Relaxed structures: Ti2CrZn

In Ti2CrZn, one Ti atom in 16 was replaced by Mo or Ta. All runs used one cell of 32 atoms, in which the atoms and the lattice relaxed.

Ti2CrZn (P4/mmm), relaxed in r2SCAN+SOC:
{"group": "P4/mmm", "cell": {"a": 3.085, "c": 6.145}, "sites": [["Cr", "1c", 0.5, 0.5, 0], ["Ti", "2g", 0, 0, 0.2275], ["Zn", "1d", 0.5, 0.5, 0.5]]}

Mo substituting for Ti in Ti2CrZn (P4/mmm), 1 in 16, relaxed in r2SCAN:
{"group": "I4mm", "cell": {"a": 8.739, "c": 12.198}, "sites": [["Cr", "8d", 0, 0.2459, 0.0036], ["Cr", "8d", 0, 0.2508, 0.4988], ["Mo", "2a", 0, 0, 0.1123], ["Ti", "2a", 0, 0, 0.3828], ["Ti", "2a", 0, 0, 0.6122], ["Ti", "2a", 0, 0, 0.8848], ["Ti", "4b", 0, 0.5, 0.1147], ["Ti", "4b", 0, 0.5, 0.3855], ["Ti", "8c", 0.2482, 0.2482, 0.6145], ["Ti", "8c", 0.2496, 0.2496, 0.8855], ["Zn", "8d", 0, 0.2493, 0.7499], ["Zn", "8d", 0, 0.2495, 0.2495]]}

Mo substituting for Ti in Ti2CrZn (P4/mmm), 1 in 16, relaxed in PBEsol:
{"group": "I4mm", "cell": {"a": 8.664, "c": 12.101}, "sites": [["Cr", "8d", 0, 0.2466, 0.0032], ["Cr", "8d", 0, 0.2508, 0.4989], ["Mo", "2a", 0, 0, 0.1133], ["Ti", "2a", 0, 0, 0.3826], ["Ti", "2a", 0, 0, 0.6125], ["Ti", "2a", 0, 0, 0.8848], ["Ti", "4b", 0, 0.5, 0.1149], ["Ti", "4b", 0, 0.5, 0.3853], ["Ti", "8c", 0.2484, 0.2484, 0.6146], ["Ti", "8c", 0.2496, 0.2496, 0.8854], ["Zn", "8d", 0, 0.2493, 0.7499], ["Zn", "8d", 0, 0.2497, 0.2495]]}

Mo substituting for Ti in Ti2CrZn (P4/mmm), 1 in 16, relaxed in r2SCAN+SOC:
{"group": "I4mm", "cell": {"a": 8.734, "c": 12.213}, "sites": [["Cr", "8d", 0, 0.2461, 0.0036], ["Cr", "8d", 0, 0.2508, 0.4989], ["Mo", "2a", 0, 0, 0.1122], ["Ti", "2a", 0, 0, 0.3829], ["Ti", "2a", 0, 0, 0.6121], ["Ti", "2a", 0, 0, 0.8849], ["Ti", "4b", 0, 0.5, 0.1147], ["Ti", "4b", 0, 0.5, 0.3856], ["Ti", "8c", 0.2482, 0.2482, 0.6144], ["Ti", "8c", 0.2496, 0.2496, 0.8856], ["Zn", "8d", 0, 0.2491, 0.7499], ["Zn", "8d", 0, 0.2492, 0.2495]]}

Mo substituting for Ti in Ti2CrZn (P4/mmm), 1 in 16, relaxed in HSE06:
{"group": "I4mm", "cell": {"a": 8.719, "c": 12.335}, "sites": [["Cr", "8d", 0, 0.2456, 0.0045], ["Cr", "8d", 0, 0.2512, 0.498], ["Mo", "2a", 0, 0, 0.1104], ["Ti", "2a", 0, 0, 0.3854], ["Ti", "2a", 0, 0, 0.6083], ["Ti", "2a", 0, 0, 0.8888], ["Ti", "4b", 0, 0.5, 0.1114], ["Ti", "4b", 0, 0.5, 0.3883], ["Ti", "8c", 0.248, 0.248, 0.6115], ["Ti", "8c", 0.2496, 0.2496, 0.8885], ["Zn", "8d", 0, 0.2486, 0.7498], ["Zn", "8d", 0, 0.2491, 0.2496]]}

Ta substituting for Ti in Ti2CrZn (P4/mmm), 1 in 16, relaxed in r2SCAN:
{"group": "I4mm", "cell": {"a": 8.749, "c": 12.255}, "sites": [["Cr", "8d", 0, 0.2494, 0.0005], ["Cr", "8d", 0, 0.2502, 0.4996], ["Ta", "2a", 0, 0, 0.1155], ["Ti", "2a", 0, 0, 0.3842], ["Ti", "2a", 0, 0, 0.6129], ["Ti", "2a", 0, 0, 0.8848], ["Ti", "4b", 0, 0.5, 0.1141], ["Ti", "4b", 0, 0.5, 0.3864], ["Ti", "8c", 0.249, 0.249, 0.6138], ["Ti", "8c", 0.2499, 0.2499, 0.3856], ["Zn", "8d", 0, 0.2507, 0.7499], ["Zn", "8d", 0, 0.253, 0.2509]]}

Ta substituting for Ti in Ti2CrZn (P4/mmm), 1 in 16, relaxed in PBEsol:
{"group": "I4mm", "cell": {"a": 8.676, "c": 12.152}, "sites": [["Cr", "8d", 0, 0.2498, 0.0002], ["Cr", "8d", 0, 0.2501, 0.4997], ["Ta", "2a", 0, 0, 0.1162], ["Ti", "2a", 0, 0, 0.3839], ["Ti", "2a", 0, 0, 0.6132], ["Ti", "2a", 0, 0, 0.8847], ["Ti", "4b", 0, 0.5, 0.1141], ["Ti", "4b", 0, 0.5, 0.3862], ["Ti", "8c", 0.249, 0.249, 0.614], ["Ti", "8c", 0.2499, 0.2499, 0.3855], ["Zn", "8d", 0, 0.2507, 0.7499], ["Zn", "8d", 0, 0.2534, 0.2511]]}

Ta substituting for Ti in Ti2CrZn (P4/mmm), 1 in 16, relaxed in r2SCAN+SOC:
{"group": "I4mm", "cell": {"a": 8.744, "c": 12.267}, "sites": [["Cr", "8d", 0, 0.2495, 0.0005], ["Cr", "8d", 0, 0.2502, 0.4996], ["Ta", "2a", 0, 0, 0.1155], ["Ti", "2a", 0, 0, 0.3842], ["Ti", "2a", 0, 0, 0.6129], ["Ti", "2a", 0, 0, 0.885], ["Ti", "4b", 0, 0.5, 0.114], ["Ti", "4b", 0, 0.5, 0.3865], ["Ti", "8c", 0.249, 0.249, 0.6137], ["Ti", "8c", 0.2499, 0.2499, 0.3857], ["Zn", "8d", 0, 0.2505, 0.7499], ["Zn", "8d", 0, 0.2528, 0.2509]]}

Ta substituting for Ti in Ti2CrZn (P4/mmm), 1 in 16, relaxed in HSE06:
{"group": "I4mm", "cell": {"a": 8.738, "c": 12.386}, "sites": [["Cr", "8d", 0, 0.2494, 0.0008], ["Cr", "8d", 0, 0.2503, 0.4993], ["Ta", "2a", 0, 0, 0.113], ["Ti", "2a", 0, 0, 0.3873], ["Ti", "2a", 0, 0, 0.6093], ["Ti", "2a", 0, 0, 0.8884], ["Ti", "4b", 0, 0.5, 0.1107], ["Ti", "4b", 0, 0.5, 0.3896], ["Ti", "8c", 0.2487, 0.2487, 0.6104], ["Ti", "8c", 0.2498, 0.2498, 0.3889], ["Zn", "8d", 0, 0.2503, 0.75], ["Zn", "8d", 0, 0.2527, 0.251]]}
